Tetragonal CuSn3O4 from first principles

This crystal was derived from CdSn3O4 (P4/mmm; itself made from Mg3ZnO4 by substitution) by replacing Cd by Cu.

How was it computed?
PBE: plane-wave DFT (VASP), gave the structure
MACE-MPA-0: machine-learned potential, relaxed for itself

Computing times, on virtual CPUs of a shared server
Method | k-points | One run
PBE (VASP) | 11×11×4 | 7.2 min on 2 CPUs
MACE-MPA-0 | n/a | under 1 s on 1 CPU
One run is the wall time to compute the 8-atom cell from scratch, at fixed geometry with those k-points, plus any analysis of its bands, orbitals and charges, which differs between methods.

A machine-learned potential finds that this structure, once disturbed, distorts and gains at least 180 meV per atom. The density of states is a broadened average over interpolated bands, and can be 20% or more from the value at the Fermi level itself. PBE often misses the gap of magnetic compounds like this one. Bulk CuSn3O4 was computed with parallel spins. At its relaxed geometry under PBE, one antiparallel start ends about 20 meV per magnetic atom higher, and no other order was tried.

Where are the atoms?
data_CuSn3O4
_symmetry_space_group_name_H-M 'P4/mmm'
_symmetry_Int_Tables_number 123
_cell_length_a 3.415
_cell_length_b 3.415
_cell_length_c 11.978
_cell_angle_alpha 90
_cell_angle_beta 90
_cell_angle_gamma 90
loop_
_atom_site_label
_atom_site_fract_x
_atom_site_fract_y
_atom_site_fract_z
O1 0 0 0.1584
O2 0.5 0.5 0
O3 0.5 0.5 0.5
Cu1 0 0 0
Sn1 0.5 0.5 0.1846
Sn2 0 0 0.5

What is known of its stability?
At 0 K, MACE-MPA-0 finds it unstable, with imaginary vibration at the zone centre (down to 244i cm⁻¹).

What does the calculation predict?
Property | Method and value
Formation energy (eV/atom) | PBE gives −0.789, MACE-MPA-0 gives −0.917
Spin moment per atom (μB) | PBE gives 0.09
Volume per atom (Å³) | PBE gives 17.46, MACE-MPA-0 gives 18.36
Density of states at E_F (states/eV per atom) | PBE gives 0.33

It has no band gap in PBE, and the states at the Fermi level are mainly O p and Cu d.